Relaxed structures: Al5N3PAs

In Al5N3PAs, every As atom was replaced by Sb or Bi. Each began in the structure of Al5N3PAs, and the atoms and the lattice relaxed within its symmetry.

Al5N3PSb (R3m), unstable to distortion according to a learned potential, relaxed in PBEsol (VASP):
{"group": "R3m", "cell": {"a": 3.156, "c": 50.943}, "sites": [["Al", "3a", 0, 0, 0.2265], ["Al", "3a", 0, 0, 0.3744], ["Al", "3a", 0, 0, 0.6088], ["Al", "3a", 0, 0, 0.8165], ["Al", "3a", 0, 0, 0.9915], ["N", "3a", 0, 0, 0.0286], ["N", "3a", 0, 0, 0.2636], ["N", "3a", 0, 0, 0.6459], ["P", "3a", 0, 0, 0.8662], ["Sb", "3a", 0, 0, 0.428]]}

Al5N3PBi (R3m), unstable to distortion according to a learned potential, relaxed in PBEsol (VASP):
{"group": "R3m", "cell": {"a": 3.18, "c": 52.144}, "sites": [["Al", "3a", 0, 0, 0.2278], ["Al", "3a", 0, 0, 0.3719], ["Al", "3a", 0, 0, 0.6089], ["Al", "3a", 0, 0, 0.8208], ["Al", "3a", 0, 0, 0.9903], ["Bi", "3a", 0, 0, 0.4259], ["N", "3a", 0, 0, 0.0265], ["N", "3a", 0, 0, 0.2641], ["N", "3a", 0, 0, 0.6451], ["P", "3a", 0, 0, 0.8686]]}

Al5N3PSb (R3m), held on the lattice of Al5N3PAs, relaxed in r2SCAN (VASP):
{"group": "R3m", "cell": {"a": 3.384, "c": 43.003}, "sites": [["Al", "3a", 0, 0, 0.0075], ["Al", "3a", 0, 0, 0.1905], ["Al", "3a", 0, 0, 0.3949], ["Al", "3a", 0, 0, 0.6207], ["Al", "3a", 0, 0, 0.7819], ["N", "3a", 0, 0, 0.3516], ["N", "3a", 0, 0, 0.7389], ["N", "3a", 0, 0, 0.9639], ["P", "3a", 0, 0, 0.1391], ["Sb", "3a", 0, 0, 0.5608]]}

Al5N3PSb (R3m), held on the lattice of Al5N3PAs, relaxed in PBEsol (VASP):
{"group": "R3m", "cell": {"a": 3.325, "c": 43.874}, "sites": [["Al", "3a", 0, 0, 0.0081], ["Al", "3a", 0, 0, 0.1886], ["Al", "3a", 0, 0, 0.3945], ["Al", "3a", 0, 0, 0.6224], ["Al", "3a", 0, 0, 0.7802], ["N", "3a", 0, 0, 0.3518], ["N", "3a", 0, 0, 0.7379], ["N", "3a", 0, 0, 0.9651], ["P", "3a", 0, 0, 0.1383], ["Sb", "3a", 0, 0, 0.5631]]}
